Relaxed structures: SnGe3Se3Te

One point defect at a time was put into SnGe3Se3Te: Sn-on-Ge antisite (site 2 of 3); Sn vacancy; Te vacancy. The perfect cell has 32 atoms. Its lattice was held, and the atoms relaxed.

SnGe3Se3Te (Pm), relaxed in rVV10:
{"group": "Pm", "cell": {"a": 4.53, "b": 4.119, "c": 11.727, "beta": 91.22}, "sites": [["Ge", "1a", 0.1006, 0, 0.8643], ["Ge", "1a", 0.3745, 0, 0.3687], ["Ge", "1b", 0.8562, 0.5, 0.1361], ["Se", "1a", 0.0432, 0, 0.6435], ["Se", "1a", 0.4789, 0, 0.1526], ["Se", "1b", 0.9967, 0.5, 0.3564], ["Sn", "1b", 0.6225, 0.5, 0.6098], ["Te", "1b", 0.5274, 0.5, 0.8687]]}

A neutral Sn-on-Ge antisite (site 2 of 3) in SnGe3Se3Te (Pm), 32-atom cell, relaxed in rVV10:
32
Lattice="9.0603 0 0.0989 4.5301 -8.2377 0.0494 4.4081 0 -11.677" pbc="T T T"
Ge 5.1 -2.06 -10.087
Ge 9.63 -6.178 -10.038
Ge 14.105 -6.17 -9.964
Ge 9.575 -2.067 -10.013
Se 6.787 -4.128 -9.864
Se 6.807 0 -9.865
Se 11.317 -4.11 -9.814
Se 11.267 0 -9.793
Se 9.005 -6.182 -7.471
Se 4.474 -2.056 -7.521
Se 13.517 -6.17 -7.39
Se 8.987 -2.067 -7.439
Ge 7.284 -4.133 -7.322
Ge 11.814 -4.105 -7.273
Ge 7.29 0 -7.316
Ge 11.83 0 -7.263
Sn 6.18 -6.198 -4.531
Sn 10.74 -6.174 -4.464
Sn 6.21 -2.064 -4.514
Sn 10.71 -2.039 -4.481
Se 4.292 -4.138 -4.163
Se 4.304 0 -4.183
Se 8.822 -4.1 -4.113
Se 8.823 0 -4.037
Ge 4.072 -4.149 -1.574
Ge 4.107 0 -1.601
Te 6.714 -6.163 -1.495
Ge 8.602 -4.088 -1.525
Te 2.184 -2.075 -1.544
Te 6.551 -2.126 -1.471
Te 11.082 -6.111 -1.421
Sn 8.615 0 -1.203

A neutral Sn vacancy in SnGe3Se3Te (Pm), 32-atom cell, relaxed in rVV10:
31
Lattice="9.0603 0 0.0989 4.5301 -8.2377 0.0494 4.4081 0 -11.677" pbc="T T T"
Ge 14.403 -6.178 -10.055
Ge 5.255 -2.053 -9.982
Ge 9.73 -6.178 -9.89
Se 7.018 -4.108 -9.89
Ge 9.785 -2.066 -9.932
Se 11.484 -8.234 -9.798
Se 11.484 -4.123 -9.798
Se 11.548 -0.011 -9.841
Se 13.702 -6.178 -7.353
Se 4.603 -2.079 -7.406
Se 9.133 -2.04 -7.357
Ge 7.445 -8.212 -7.33
Se 9.197 -6.178 -7.322
Ge 7.445 -4.144 -7.33
Ge 11.942 -8.188 -7.235
Ge 11.942 -4.168 -7.235
Sn 6.089 -6.178 -4.473
Sn 6.036 -2.05 -4.473
Sn 10.566 -2.069 -4.424
Se 4.027 -0.007 -4.253
Se 4.135 -4.142 -4.166
Se 8.557 -4.112 -4.204
Se 13.195 -8.215 -4.067
Ge 3.873 -0.033 -1.792
Ge 8.403 -4.085 -1.742
Ge 3.854 -4.178 -1.627
Ge 12.915 -8.179 -1.528
Te 10.973 -6.178 -1.463
Te 6.519 -6.178 -1.376
Te 1.936 -2.11 -1.429
Te 6.466 -2.008 -1.379

A neutral Te vacancy in SnGe3Se3Te (Pm), 32-atom cell, relaxed in rVV10:
31
Lattice="9.0603 0 0.0989 4.5301 -8.2377 0.0494 4.4081 0 -11.677" pbc="T T T"
Ge 5.04 -2.069 -10.066
Ge 9.576 -6.178 -10.031
Ge 14.095 -6.178 -9.993
Ge 9.57 -2.05 -10.016
Se 6.767 -4.138 -9.911
Se 6.756 -0.01 -9.896
Se 15.827 -8.219 -9.812
Se 11.286 -4.109 -9.847
Se 9.039 -6.178 -7.457
Se 13.486 -6.178 -7.46
Se 4.457 -2.064 -7.495
Ge 7.308 -4.129 -7.365
Se 8.988 -2.055 -7.445
Ge 11.765 -8.226 -7.298
Ge 16.368 -8.227 -7.266
Ge 11.765 -4.13 -7.298
Sn 6.268 -6.178 -4.552
Sn 6.275 -2.028 -4.452
Sn 10.806 -2.091 -4.402
Se 4.325 -4.122 -4.131
Se 8.926 -8.199 -4.029
Se 13.385 -8.235 -4.032
Sn 11.001 -6.178 -4.018
Se 8.926 -4.158 -4.029
Ge 3.765 -4.548 -1.665
Ge 12.825 -7.808 -1.566
Te 6.64 -6.178 -1.529
Ge 8.614 -4.077 -1.48
Te 2.151 -2.146 -1.51
Te 6.681 -1.973 -1.461
Ge 4.084 -0.042 -1.529
